Relaxed structures from a DFT study of Ca on Dy's site in Dy2O3 (Ia-3)

They can include metastable forms and reference structures, such as a clean host or a free molecule. Learned potentials proposed many of the starting structures, and made any amorphous part.

A periodic cell (CaDy63O96, charge +1), relaxed in r2SCAN:
160
Lattice="-10.5989 -10.5989 0 -10.5989 0 -10.5989 0 -10.5989 -10.5989" pbc="T T T"
O -12.163 -11.962 -20.093
O -14.853 -14.394 -19.814
O -17.264 -16.928 -19.687
Dy -12.945 -10.569 -18.553
Dy -13.591 -15.902 -18.548
Dy -15.912 -13.246 -18.195
Dy -10.635 -7.938 -18.219
O -9.242 -9.633 -17.515
O -17.287 -14.837 -17.369
O -14.546 -11.635 -17.385
O -16.957 -19.736 -17.328
O -14.852 -17.404 -17.279
O -11.618 -12.102 -17.306
O -19.709 -17.29 -16.941
O -14.401 -14.529 -16.946
O -12.087 -9.227 -16.913
Dy -13.24 -18.203 -15.892
Dy -15.895 -15.905 -15.914
Dy -10.604 -15.873 -15.923
Dy -18.551 -13.58 -15.853
Dy -13.232 -12.901 -15.925
Dy -15.894 -10.596 -15.889
Dy -10.598 -10.618 -15.923
Dy -7.956 -8.31 -15.922
Dy -10.588 -5.328 -15.898
O -14.417 -19.83 -14.88
O -17.402 -17.301 -14.895
O -12.089 -14.508 -14.867
O -9.095 -11.97 -14.859
O -14.409 -9.221 -14.842
O -11.634 -17.366 -14.55
O -9.552 -9.097 -14.564
O -16.945 -14.427 -14.536
O -14.833 -12.097 -14.54
O -11.649 -6.79 -14.512
O -14.528 -16.943 -14.403
O -19.839 -14.874 -14.378
O -9.226 -14.848 -14.424
O -11.961 -11.637 -14.424
O -6.682 -9.568 -14.441
Dy -15.906 -18.567 -13.62
Dy -10.594 -13.244 -13.595
Dy -18.196 -15.956 -13.278
Dy -12.892 -15.882 -13.262
Dy -13.569 -10.596 -13.261
Dy -8.291 -10.605 -13.255
Dy -3.017 -10.578 -13.248
Dy -12.915 -5.32 -13.217
Dy -15.842 -13.279 -12.954
Dy -10.596 -18.502 -12.925
Dy -5.307 -13.243 -12.904
Dy -10.591 -7.96 -12.915
O -12.06 -20.014 -12.209
O -9.226 -16.892 -12.081
O -14.496 -14.855 -12.098
O -17.258 -11.735 -12.065
O -6.684 -11.645 -12.096
O -11.965 -9.551 -12.092
O -9.224 -6.35 -12.093
O -11.637 -14.379 -11.967
O -9.556 -12.091 -11.971
O -14.838 -9.102 -11.964
O -4.314 -9.113 -11.984
O -6.348 -6.838 -11.991
O -11.621 -3.788 -11.934
O -17.309 -14.627 -11.713
O -14.384 -11.973 -11.661
O -9.104 -9.231 -11.657
O -12.107 -17.224 -11.642
O -6.797 -14.517 -11.64
O -3.814 -11.962 -11.647
O -12.08 -6.671 -11.632
O -20.066 -12.09 -11.162
Ca -10.809 -20.948 -10.61
Dy -7.962 -18.182 -10.606
Dy -15.845 -15.97 -10.629
Dy -10.606 -15.885 -10.59
Dy -5.305 -15.881 -10.595
Dy -13.242 -13.589 -10.589
Dy -7.958 -12.906 -10.591
Dy -15.847 -10.589 -10.612
Dy -10.594 -10.604 -10.594
Dy -5.321 -10.596 -10.592
Dy -13.225 -8.294 -10.588
Dy -2.708 -8.243 -10.63
Dy -7.946 -7.623 -10.596
Dy -10.575 -5.327 -10.586
Dy -13.268 -2.957 -10.582
Dy -18.233 -13.123 -10.513
O -9.261 -1.132 -9.664
O -17.363 -9.217 -9.59
O -14.396 -6.668 -9.563
O -9.106 -14.516 -9.526
O -12.096 -11.969 -9.529
O -6.822 -9.231 -9.53
O -3.809 -6.672 -9.529
O -9.052 -3.961 -9.53
O -9.556 -17.386 -9.217
O -14.886 -14.413 -9.234
O -16.883 -12.076 -9.173
O -6.36 -12.1 -9.209
O -11.634 -9.106 -9.207
O -1.203 -8.964 -9.175
O -9.548 -6.814 -9.214
O -11.982 -14.842 -9.084
O -9.234 -11.638 -9.093
O -14.507 -9.561 -9.097
O -3.978 -9.549 -9.108
O -6.663 -6.343 -9.119
O -11.957 -4.252 -9.095
Dy -10.647 -2.668 -8.375
Dy -10.597 -13.245 -8.268
Dy -5.315 -7.956 -8.271
Dy -15.876 -7.929 -8.318
Dy -18.123 -10.537 -7.965
Dy -8.292 -15.891 -7.938
Dy -12.882 -10.596 -7.924
Dy -7.619 -10.603 -7.931
Dy -8.276 -5.325 -7.929
Dy -2.992 -5.306 -7.938
Dy -10.588 -7.965 -7.583
Dy -5.261 -2.668 -7.567
O -14.502 -11.65 -6.779
O -11.971 -6.355 -6.81
O -1.377 -6.333 -6.777
O -6.658 -4.26 -6.79
O -9.225 -9.578 -6.749
O -4.257 -6.798 -6.656
O -9.555 -3.779 -6.71
O -9.554 -14.395 -6.633
O -11.618 -12.089 -6.628
O -6.349 -9.103 -6.645
O -6.801 -1.367 -6.374
O -6.825 -11.963 -6.298
O -12.066 -9.24 -6.293
O -9.101 -6.677 -6.327
O -3.779 -3.932 -6.322
Dy -13.245 -12.899 -5.288
Dy -7.948 -8.283 -5.28
Dy -2.649 -7.61 -5.288
Dy -5.297 -5.302 -5.282
Dy -7.955 -2.988 -5.31
Dy -5.296 -0.019 -5.298
Dy -10.584 -10.595 -5.233
O -6.784 -6.67 -4.241
O -1.468 -3.92 -4.217
O -9.1 -11.993 -3.991
O -9.526 -9.103 -3.909
O -6.346 -3.793 -3.931
O -4.265 -1.501 -3.939
O -11.972 -11.675 -3.754
O -3.918 -6.335 -3.785
O -6.664 -9.552 -3.749
Dy -10.676 -13.34 -3.004
Dy -5.286 -7.928 -2.971
Dy -8.209 -10.513 -2.569
Dy -7.61 -5.283 -2.649
O -3.922 -4.245 -1.49
O -6.34 -6.78 -1.366
O -9.094 -9.157 -1.087

A periodic cell (CaDy31O48, charge +1), relaxed in r2SCAN:
80
Lattice="0 0 -10.5989 0 10.5989 0 10.5989 0 0" pbc="T T T"
Dy 2.687 3.012 -10.579
Dy 0.017 5.275 -10.573
Dy 5.34 5.286 -10.588
Dy 7.973 7.641 -10.572
Dy 7.895 2.369 -10.493
Dy 2.853 8.195 -10.401
Ca 0.104 0.149 -10.329
O 1.515 6.623 -9.557
O 3.807 1.365 -9.533
O 6.812 3.915 -9.516
O 9.09 9.225 -9.484
O 9.453 1.6 -9.173
O 1.057 3.789 -9.207
O 6.361 6.789 -9.213
O 4.366 9.093 -9.194
O 6.625 1.037 -9.097
O 3.964 4.27 -9.066
O 9.234 6.323 -9.109
O 1.489 9.439 -9.126
Dy 0.005 7.946 -8.302
Dy 5.284 2.648 -8.243
Dy 8.28 0.001 -7.942
Dy 2.316 5.286 -7.918
Dy 7.628 5.295 -7.922
Dy 3.006 10.594 -7.924
Dy 10.588 2.667 -7.581
Dy 5.325 7.916 -7.561
O 1.374 1.03 -6.831
O 9.233 4.265 -6.762
O 3.927 6.336 -6.766
O 6.665 9.549 -6.783
O 4.259 1.483 -6.654
O 1.051 6.795 -6.656
O 9.575 9.1 -6.693
O 6.358 3.786 -6.647
O 9.117 1.369 -6.317
O 1.505 3.929 -6.32
O 6.793 6.636 -6.34
O 3.797 9.217 -6.328
Dy 7.936 8.281 -5.358
Dy 2.666 2.323 -5.312
Dy 7.968 2.98 -5.281
Dy 0.021 5.299 -5.281
Dy 5.305 5.282 -5.283
Dy 2.639 7.606 -5.265
Dy 5.29 10.587 -5.294
Dy 10.592 10.594 -5.316
O 6.795 1.348 -4.251
O 3.822 3.909 -4.234
O 9.095 6.677 -4.237
O 1.48 9.209 -4.171
O 1.073 1.53 -3.975
O 9.126 9.53 -3.964
O 9.582 3.804 -3.912
O 4.255 6.776 -3.908
O 6.312 9.075 -3.925
O 3.932 1.04 -3.775
O 6.694 4.244 -3.782
O 1.36 6.357 -3.767
Dy 10.457 7.976 -3.06
Dy 5.329 2.646 -2.979
Dy 2.293 0.095 -2.669
Dy 7.578 10.506 -2.717
Dy 3.006 5.294 -2.644
Dy 8.311 5.268 -2.632
Dy 0.12 2.679 -2.325
Dy 5.284 7.916 -2.291
O 9.629 0.574 -1.783
O 10.576 9.999 -1.843
O 1.4 4.28 -1.485
O 6.7 6.339 -1.492
O 6.481 1.473 -1.381
O 4.306 3.786 -1.355
O 9.605 6.809 -1.359
O 3.741 9.478 -1.426
O 1.612 1.459 -1.078
O 9.138 3.802 -1.07
O 6.736 9.214 -1.056
O 3.848 6.627 -1.01
Dy 5.304 0.033 -0.003

A periodic cell (CaDy31O48, charge +1), relaxed in HSE06:
80
Lattice="0 0 -10.5989 0 10.5989 0 10.5989 0 0" pbc="T T T"
Dy 0.005 5.286 -10.582
Dy 7.935 7.644 -10.583
Dy 2.951 8.067 -10.523
O 1.331 9.491 -9.693
O 3.801 1.372 -9.585
O 6.799 3.929 -9.549
O 1.541 6.653 -9.518
O 9.044 9.252 -9.501
O 9.417 1.625 -9.173
O 1.044 3.796 -9.213
O 6.303 6.795 -9.238
O 4.29 9.109 -9.17
O 6.636 1.04 -9.113
O 3.938 4.272 -9.116
O 9.226 6.362 -9.082
Dy 10.56 7.947 -8.376
Dy 5.299 2.66 -8.307
Dy 3.04 0.048 -7.976
Dy 7.6 5.293 -7.951
Dy 8.281 0.031 -7.942
Dy 2.319 5.281 -7.926
Dy 10.574 2.645 -7.604
Dy 5.32 7.93 -7.566
O 1.348 0.943 -6.882
O 9.216 4.259 -6.805
O 3.922 6.353 -6.78
O 6.671 9.555 -6.791
O 4.227 1.459 -6.72
O 6.337 3.785 -6.674
O 1.04 6.84 -6.686
O 9.607 9.098 -6.682
O 3.753 9.243 -6.351
O 9.13 1.358 -6.276
O 1.49 3.908 -6.331
O 6.822 6.66 -6.332
Dy 2.643 2.29 -5.324
Dy 7.956 2.993 -5.295
Dy 5.3 5.288 -5.309
Dy 10.594 5.308 -5.336
Dy 2.635 7.625 -5.275
Dy 7.97 8.304 -5.329
Dy 0.015 10.58 -5.267
Dy 5.298 10.584 -5.307
O 6.771 1.372 -4.288
O 3.801 3.894 -4.298
O 9.129 6.701 -4.235
O 1.071 1.502 -3.956
O 9.557 3.838 -3.951
O 4.246 6.782 -3.954
O 6.35 9.089 -3.967
O 1.504 9.208 -4.011
O 3.92 1.029 -3.797
O 6.674 4.266 -3.793
O 1.352 6.336 -3.806
O 9.236 9.53 -3.783
Dy 5.304 2.649 -3.016
Dy 10.532 7.876 -3.005
Dy 7.595 0.021 -2.675
Dy 2.99 5.254 -2.694
Dy 2.378 0.08 -2.582
Dy 8.295 5.295 -2.646
Dy 5.341 7.922 -2.365
Dy -0.001 2.679 -2.34
O 9.146 1.167 -1.608
O 1.367 4.297 -1.495
O 6.704 6.353 -1.508
O 3.916 9.461 -1.483
O 6.294 1.487 -1.39
O 4.247 3.765 -1.398
O 9.582 6.839 -1.337
O 1.484 1.425 -1.096
O 3.881 6.573 -1.126
O 6.796 9.232 -1.077
O 9.096 3.97 -1.04
O 1.114 9.128 -0.535
Dy 5.32 0.005 -0.018
Ca 10.383 0.252 -0.015
Dy 7.907 2.343 -0.033
Dy 2.63 2.998 -0.011
Dy 5.35 5.235 -0.044

A periodic cell (CaDy31O48, charge -1), relaxed in HSE06:
80
Lattice="0 0 -10.5989 0 10.5989 0 10.5989 0 0" pbc="T T T"
Dy 7.959 7.618 -10.59
Dy 2.628 8.301 -10.597
O 3.797 1.371 -9.553
O 6.792 3.925 -9.56
O 1.497 6.658 -9.562
O 9.062 9.199 -9.511
O 9.509 1.535 -9.203
O 1.047 3.798 -9.23
O 6.343 6.793 -9.228
O 4.274 9.104 -9.229
O 6.657 1.039 -9.103
O 3.93 4.256 -9.101
O 9.225 6.324 -9.105
O 1.397 9.51 -9.066
Dy 5.298 2.644 -8.295
Dy 10.594 7.97 -8.303
Dy 8.301 0.004 -7.973
Dy 2.305 5.299 -7.957
Dy 7.608 5.291 -7.958
Dy 2.978 10.587 -7.961
Dy 10.585 2.64 -7.622
Dy 5.306 7.955 -7.612
O 1.37 1.048 -6.802
O 9.225 4.255 -6.796
O 3.931 6.343 -6.804
O 6.672 9.557 -6.796
O 4.256 1.501 -6.669
O 6.342 3.797 -6.669
O 1.04 6.792 -6.675
O 9.558 9.1 -6.66
O 9.102 1.372 -6.326
O 1.5 3.931 -6.345
O 6.801 6.667 -6.347
O 3.805 9.226 -6.347
Dy -0.001 -0.001 -5.301
Dy 5.298 -0.001 -5.303
Dy 2.644 2.305 -5.303
Dy 7.954 2.99 -5.293
Dy 5.299 5.3 -5.302
Dy 10.596 5.299 -5.302
Dy 2.643 7.609 -5.31
Dy 7.953 8.292 -5.3
O 6.791 1.372 -4.257
O 3.796 3.932 -4.258
O 9.096 6.666 -4.26
O 1.495 9.226 -4.277
O 1.039 1.499 -3.943
O 9.556 3.805 -3.928
O 4.254 6.801 -3.935
O 6.34 9.098 -3.935
O 3.925 1.041 -3.808
O 6.665 4.254 -3.799
O 1.371 6.344 -3.809
O 9.226 9.551 -3.801
Dy 5.29 2.643 -2.992
Dy 0.009 7.959 -2.982
Dy 7.619 0.01 -2.642
Dy 2.987 5.308 -2.646
Dy 8.291 5.3 -2.648
Dy 2.296 10.594 -2.631
Dy 0.003 2.628 -2.3
Dy 5.3 7.954 -2.309
O 9.198 1.089 -1.538
O 1.371 4.275 -1.499
O 6.665 6.341 -1.503
O 3.94 9.559 -1.501
O 6.323 1.496 -1.375
O 4.253 3.807 -1.376
O 9.55 6.799 -1.374
O 1.089 9.062 -1.403
O 1.534 1.398 -1.092
O 6.799 9.227 -1.05
O 9.098 3.941 -1.042
O 3.805 6.673 -1.044
Ca -0.001 0.001 -0.002
Dy 5.299 0.001 -0.003
Dy 7.969 2.297 -0.007
Dy 2.638 2.979 -0.015
Dy 5.298 5.299 -0.002
Dy 10.598 5.299 -0.002

A periodic cell (CaDy31O48, net moment 1 μB), relaxed in HSE06:
80
Lattice="0 0 -10.5989 0 10.5989 0 10.5989 0 0" pbc="T T T"
Dy 5.282 5.31 -10.597
Dy 7.956 7.61 -10.596
Dy 2.638 8.294 -10.593
O 3.821 1.365 -9.551
O 6.78 3.939 -9.562
O 1.502 6.647 -9.56
O 9.063 9.211 -9.512
O 9.523 1.625 -9.223
O 1.023 3.759 -9.231
O 6.344 6.797 -9.227
O 4.279 9.101 -9.228
O 6.72 1.062 -9.118
O 3.919 4.248 -9.096
O 9.229 6.325 -9.109
O 1.393 9.509 -9.067
Dy 5.298 2.652 -8.293
Dy 0.001 7.956 -8.299
Dy 2.312 5.307 -7.954
Dy 7.609 5.303 -7.956
Dy 2.985 10.586 -7.961
Dy 8.24 10.508 -7.944
Dy 5.291 7.935 -7.612
Dy 0.054 2.708 -7.536
O 1.381 1.056 -6.794
O 9.235 4.274 -6.78
O 3.925 6.337 -6.805
O 6.667 9.542 -6.799
O 4.266 1.499 -6.666
O 6.349 3.801 -6.675
O 1.043 6.795 -6.67
O 9.542 9.083 -6.653
O 9.092 1.376 -6.459
O 1.516 3.943 -6.327
O 6.796 6.668 -6.343
O 3.807 9.223 -6.346
Dy 2.658 2.296 -5.288
Dy 7.949 2.994 -5.306
Dy 0.002 5.316 -5.278
Dy 5.297 5.299 -5.302
Dy 2.645 7.608 -5.305
Dy 7.949 8.274 -5.28
Dy 0.005 10.589 -5.312
Dy 5.289 10.594 -5.291
O 6.812 1.364 -4.271
O 3.797 3.93 -4.259
O 1.488 9.235 -4.29
O 9.097 6.669 -4.249
O 1.026 1.493 -3.945
O 9.556 3.791 -3.932
O 4.257 6.8 -3.934
O 6.345 9.098 -3.929
O 3.927 1.037 -3.806
O 6.673 4.248 -3.813
O 1.375 6.354 -3.795
O 9.23 9.568 -3.802
Dy 5.287 2.652 -3.01
Dy 0.009 7.959 -2.984
Dy 8.29 5.299 -2.652
Dy 7.62 0.001 -2.643
Dy 2.988 5.301 -2.645
Dy 2.296 10.593 -2.634
Dy 0.002 2.624 -2.294
Dy 5.299 7.947 -2.306
O 9.191 1.089 -1.477
O 1.371 4.258 -1.496
O 6.665 6.335 -1.503
O 3.942 9.562 -1.498
O 6.3 1.494 -1.395
O 4.261 3.799 -1.377
O 9.553 6.797 -1.375
O 1.097 9.051 -1.406
O 1.52 1.379 -1.077
O 9.09 3.939 -1.047
O 3.798 6.672 -1.048
O 6.804 9.226 -1.05
Dy 7.868 2.341 -0.085
Dy 2.648 2.966 -0.018
Dy 10.597 5.3 -0.009
Ca 0.017 10.518 -0.048
Dy 5.296 10.582 -0.006

A periodic cell (CaDy31O48, charge +2, net moment 1 μB), relaxed in HSE06:
80
Lattice="0 0 -10.5989 0 10.5989 0 10.5989 0 0" pbc="T T T"
Ca 10.264 0.191 -10.59
Dy 10.596 5.28 -10.586
Dy 7.933 7.646 -10.586
Dy 2.703 3.078 -10.546
Dy 2.945 8.082 -10.516
O 1.337 9.557 -9.66
O 3.763 1.371 -9.608
O 6.793 3.941 -9.548
O 1.525 6.669 -9.535
O 9.026 9.248 -9.481
O 9.406 1.627 -9.178
O 1.052 3.813 -9.209
O 6.314 6.807 -9.237
O 4.287 9.119 -9.17
O 6.623 1.05 -9.111
O 3.944 4.293 -9.104
O 9.238 6.357 -9.095
Dy 10.558 7.952 -8.369
Dy 5.303 2.667 -8.296
Dy 3.024 0.048 -7.967
Dy 7.607 5.3 -7.951
Dy 8.264 0.043 -7.923
Dy 2.306 5.303 -7.918
Dy 10.572 2.649 -7.61
Dy 5.316 7.935 -7.571
O 1.347 0.959 -6.852
O 9.216 4.257 -6.805
O 3.917 6.357 -6.781
O 6.671 9.554 -6.794
O 4.217 1.469 -6.726
O 6.332 3.791 -6.682
O 1.03 6.841 -6.688
O 9.607 9.111 -6.678
O 9.135 1.361 -6.269
O 1.485 3.914 -6.33
O 6.817 6.663 -6.334
O 3.748 9.245 -6.347
Dy 10.591 5.315 -5.351
Dy 2.641 2.301 -5.323
Dy 7.933 2.992 -5.314
Dy 5.296 5.294 -5.312
Dy 2.642 7.612 -5.284
Dy 7.961 8.306 -5.33
Dy 0.003 10.582 -5.269
Dy 5.306 10.588 -5.327
O 6.768 1.375 -4.29
O 3.804 3.891 -4.292
O 9.124 6.699 -4.246
O 9.539 3.836 -3.957
O 6.342 9.096 -3.971
O 1.513 9.192 -4.03
O 1.091 1.489 -3.884
O 4.236 6.771 -3.946
O 3.927 1.02 -3.816
O 6.673 4.266 -3.8
O 1.344 6.316 -3.797
O 9.236 9.532 -3.782
Dy 5.309 2.654 -3.015
Dy 10.521 7.864 -3.025
Dy 2.435 0.012 -2.668
Dy 7.586 0.017 -2.682
Dy 2.989 5.244 -2.699
Dy 8.269 5.322 -2.657
Dy 10.504 2.708 -2.405
Dy 5.34 7.921 -2.372
O 9.154 1.17 -1.611
O 1.369 4.159 -1.503
O 6.702 6.365 -1.505
O 3.922 9.458 -1.493
O 6.297 1.488 -1.391
O 4.265 3.786 -1.388
O 9.6 6.847 -1.339
O 9.079 3.985 -1.063
O 3.862 6.578 -1.122
O 6.799 9.237 -1.075
O 1.537 1.387 -1.044
O 1.164 9.25 -0.503
Dy 5.326 0.004 -0.018
Dy 7.889 2.363 -0.03
Dy 5.362 5.268 -0.04

A periodic cell (CaDy31O48, charge +1), relaxed in DD-RSH-CAM:
80
Lattice="0 0 -10.5989 0 10.5989 0 10.5989 0 0" pbc="T T T"
Dy 0.005 5.287 -10.585
Dy 7.937 7.646 -10.585
Dy 2.946 8.069 -10.525
O 1.326 9.49 -9.699
O 3.806 1.373 -9.579
O 6.797 3.929 -9.547
O 1.539 6.656 -9.517
O 9.05 9.254 -9.504
O 9.422 1.618 -9.174
O 1.046 3.803 -9.213
O 6.306 6.794 -9.239
O 4.283 9.111 -9.17
O 6.639 1.044 -9.116
O 3.937 4.269 -9.119
O 9.226 6.364 -9.09
Dy 10.56 7.948 -8.378
Dy 5.3 2.662 -8.305
Dy 3.04 0.05 -7.974
Dy 7.604 5.295 -7.952
Dy 8.281 0.029 -7.944
Dy 2.32 5.281 -7.926
Dy 10.576 2.645 -7.607
Dy 5.32 7.932 -7.569
O 1.352 0.95 -6.872
O 9.216 4.256 -6.803
O 3.921 6.356 -6.777
O 6.671 9.554 -6.788
O 4.228 1.458 -6.717
O 6.341 3.79 -6.675
O 1.042 6.837 -6.688
O 9.605 9.103 -6.686
O 3.757 9.243 -6.354
O 9.133 1.359 -6.283
O 1.489 3.908 -6.334
O 6.816 6.661 -6.336
Dy 2.645 2.292 -5.323
Dy 7.955 2.991 -5.296
Dy 5.299 5.288 -5.309
Dy 10.594 5.306 -5.338
Dy 2.635 7.626 -5.275
Dy 7.968 8.301 -5.332
Dy 0.014 10.583 -5.266
Dy 5.298 10.585 -5.305
O 6.769 1.372 -4.284
O 3.803 3.895 -4.292
O 9.129 6.697 -4.237
O 1.074 1.498 -3.951
O 9.555 3.838 -3.951
O 4.243 6.779 -3.953
O 6.354 9.091 -3.966
O 1.497 9.207 -4.011
O 3.919 1.033 -3.797
O 6.674 4.263 -3.799
O 1.352 6.338 -3.811
O 9.233 9.525 -3.79
Dy 5.306 2.65 -3.013
Dy 10.53 7.874 -3.01
Dy 7.598 0.019 -2.674
Dy 2.989 5.256 -2.692
Dy 2.376 0.079 -2.583
Dy 8.292 5.292 -2.648
Dy 5.338 7.922 -2.368
Dy 10.595 2.674 -2.338
O 9.147 1.16 -1.597
O 1.368 4.29 -1.494
O 6.704 6.355 -1.506
O 3.913 9.461 -1.48
O 6.299 1.483 -1.39
O 4.243 3.768 -1.397
O 9.579 6.834 -1.342
O 1.48 1.421 -1.095
O 3.884 6.576 -1.124
O 6.788 9.23 -1.079
O 9.1 3.967 -1.043
O 1.114 9.14 -0.513
Dy 5.319 0.005 -0.017
Ca 10.386 0.25 -0.01
Dy 7.911 2.342 -0.031
Dy 2.629 2.997 -0.009
Dy 5.351 5.236 -0.044

A periodic cell (CaDy31O48, charge -1), relaxed in DD-RSH-CAM:
80
Lattice="0 0 -10.5989 0 10.5989 0 10.5989 0 0" pbc="T T T"
Dy 7.96 7.62 -10.591
O 3.8 1.373 -9.551
O 6.791 3.924 -9.558
O 1.495 6.66 -9.56
O 9.066 9.199 -9.514
O 9.512 1.53 -9.204
O 1.049 3.801 -9.228
O 6.346 6.791 -9.228
O 4.271 9.106 -9.228
O 6.659 1.041 -9.104
O 3.929 4.253 -9.102
O 9.225 6.327 -9.108
O 1.397 9.512 -9.07
Dy 5.299 2.644 -8.295
Dy 10.595 7.972 -8.305
Dy 8.303 0.003 -7.976
Dy 2.305 5.3 -7.957
Dy 7.609 5.291 -7.958
Dy 2.976 10.588 -7.962
Dy 10.586 2.639 -7.623
Dy 5.306 7.955 -7.613
O 1.371 1.051 -6.799
O 9.224 4.252 -6.794
O 3.93 6.345 -6.801
O 6.674 9.555 -6.795
O 4.254 1.5 -6.67
O 6.345 3.799 -6.67
O 1.042 6.791 -6.676
O 9.556 9.102 -6.662
O 9.104 1.373 -6.329
O 1.498 3.93 -6.347
O 6.798 6.668 -6.35
O 3.806 9.225 -6.349
Dy -0.001 -0.001 -5.301
Dy 5.298 -0.001 -5.303
Dy 2.643 2.305 -5.301
Dy 7.955 2.989 -5.293
Dy 5.299 5.3 -5.302
Dy 10.596 5.299 -5.302
Dy 2.642 7.61 -5.31
Dy 7.953 8.292 -5.301
O 6.79 1.373 -4.255
O 3.798 3.931 -4.255
O 9.098 6.667 -4.258
O 1.493 9.225 -4.274
O 1.04 1.497 -3.941
O 9.555 3.806 -3.926
O 4.251 6.799 -3.933
O 6.342 9.1 -3.934
O 3.924 1.043 -3.809
O 6.666 4.252 -3.801
O 1.371 6.346 -3.811
O 9.225 9.549 -3.804
Dy 5.29 2.643 -2.99
Dy 0.008 7.96 -2.981
Dy 7.621 0.009 -2.641
Dy 2.986 5.308 -2.646
Dy 8.291 5.299 -2.648
Dy 2.294 10.595 -2.628
Dy 0.002 2.626 -2.299
Dy 5.299 7.954 -2.31
O 9.199 1.087 -1.534
O 1.372 4.271 -1.497
O 6.666 6.343 -1.502
O 3.938 9.557 -1.499
O 6.326 1.494 -1.376
O 4.251 3.808 -1.376
O 9.547 6.796 -1.376
O 1.087 9.066 -1.402
O 1.529 1.398 -1.089
O 6.796 9.225 -1.052
O 9.1 3.939 -1.044
O 3.806 6.674 -1.045
Ca -0.001 0.001 -0.002
Dy 5.299 0 -0.003
Dy 7.972 2.295 -0.006
Dy 2.637 2.978 -0.014
Dy 5.298 5.299 -0.002
Dy 10.598 5.299 -0.002
Dy 2.625 8.303 0.001

A periodic cell (CaDy31O48, net moment 1 μB), relaxed in DD-RSH-CAM:
80
Lattice="0 0 -10.5989 0 10.5989 0 10.5989 0 0" pbc="T T T"
Dy 5.28 5.312 -10.595
Dy 7.956 7.612 -10.596
Dy 2.638 8.295 -10.594
O 6.778 3.939 -9.565
O 1.498 6.651 -9.558
O 3.828 1.365 -9.548
O 9.064 9.218 -9.509
O 9.546 1.638 -9.247
O 1.026 3.764 -9.222
O 6.347 6.795 -9.225
O 4.275 9.104 -9.225
O 6.732 1.069 -9.126
O 3.919 4.245 -9.097
O 9.229 6.332 -9.11
O 1.388 9.514 -9.079
Dy 5.303 2.65 -8.293
Dy 0 7.962 -8.298
Dy 2.315 5.311 -7.954
Dy 7.613 5.301 -7.956
Dy 2.979 10.588 -7.964
Dy 8.238 10.509 -7.936
Dy 5.29 7.934 -7.612
Dy 0.063 2.717 -7.522
O 1.384 1.062 -6.787
O 9.238 4.276 -6.774
O 3.925 6.34 -6.8
O 6.669 9.538 -6.796
O 4.266 1.494 -6.668
O 6.354 3.803 -6.677
O 1.044 6.795 -6.671
O 9.535 9.085 -6.652
O 9.1 1.38 -6.465
O 3.807 9.222 -6.351
O 1.516 3.945 -6.322
O 6.794 6.667 -6.347
Dy 2.662 2.295 -5.285
Dy 7.952 2.988 -5.309
Dy 0.002 5.321 -5.274
Dy 5.299 5.297 -5.301
Dy 2.644 7.611 -5.305
Dy 7.946 8.267 -5.279
Dy 0.003 10.592 -5.314
Dy 5.287 10.59 -5.291
O 6.807 1.363 -4.269
O 3.8 3.928 -4.256
O 1.485 9.234 -4.286
O 9.099 6.67 -4.245
O 1.029 1.491 -3.942
O 9.555 3.792 -3.931
O 4.254 6.796 -3.933
O 6.345 9.097 -3.929
O 3.925 1.038 -3.809
O 6.675 4.243 -3.814
O 1.376 6.356 -3.796
O 9.227 9.564 -3.806
Dy 5.283 2.652 -3.012
Dy 0.009 7.959 -2.984
Dy 8.288 5.3 -2.653
Dy 2.986 5.299 -2.644
Dy 2.297 10.592 -2.634
Dy 7.619 10.596 -2.644
Dy 0.001 2.621 -2.29
Dy 5.298 7.947 -2.307
O 9.185 1.089 -1.478
O 1.372 4.254 -1.49
O 6.665 6.337 -1.499
O 3.941 9.559 -1.494
O 6.297 1.49 -1.401
O 4.258 3.8 -1.375
O 9.552 6.794 -1.375
O 1.098 9.051 -1.408
O 1.511 1.373 -1.072
O 9.09 3.938 -1.051
O 6.801 9.223 -1.052
O 3.799 6.673 -1.049
Dy 7.856 2.345 -0.103
Ca 0.011 10.502 -0.067
Dy 2.645 2.96 -0.012
Dy 10.595 5.297 -0.005
Dy 5.299 10.58 -0.003
